Relaxed structures: ZnSe

The outermost plane of Se on both faces of a (10-10) film of ZnSe was replaced by O or Te. The film has 12 atoms in its cell. They relaxed, at the in-plane lattice that an earlier step gave it.

A (10-10) film of ZnSe, about 10 Å thick, relaxed in PBE (GPAW):
12
Lattice="4.0434 0 0 0 6.6396 0 0 0 21.1706" pbc="T T F"
Se 2.022 4.103 6.29
Zn 2.022 6.324 7.07
Zn 0 3.47 7.54
Se 0 0.903 7.687
Se 0 4.217 9.949
Zn 0 0.072 10.061
Zn 2.022 3.392 11.109
Se 2.022 0.897 11.222
Se 2.022 4.223 13.483
Zn 2.022 0.151 13.631
Zn 0 3.004 14.1
Se 0 0.783 14.881

A (10-10) film of ZnSe, about 10 Å thick, with O for the outermost Se, relaxed in PBE (GPAW):
12
Lattice="4.0434 0 0 0 6.6396 0 0 0 21.5908" pbc="T T F"
O 2.022 4.152 7.457
Zn 2.022 6.034 7.515
Se 0 0.827 7.729
Zn 0 3.555 7.875
Zn 0 0.196 10.171
Se 0 4.325 10.271
Se 2.022 1.005 11.32
Zn 2.022 3.516 11.42
Zn 2.022 0.235 13.716
Se 2.022 4.147 13.862
O 0 0.832 14.134
Zn 0 2.714 14.076

A (10-10) film of ZnSe, about 10 Å thick, with Te for the outermost Se, relaxed in PBE (GPAW):
12
Lattice="4.0434 0 0 0 6.6396 0 0 0 21.5908" pbc="T T F"
Te 2.022 4.092 6.192
Zn 2.022 6.398 7.227
Zn 0 3.448 7.716
Se 0 0.912 7.96
Se 0 4.197 10.118
Zn 0 0.042 10.312
Zn 2.022 3.362 11.279
Se 2.022 0.877 11.473
Se 2.022 4.232 13.631
Zn 2.022 0.128 13.875
Zn 0 3.078 14.364
Te 0 0.772 15.399
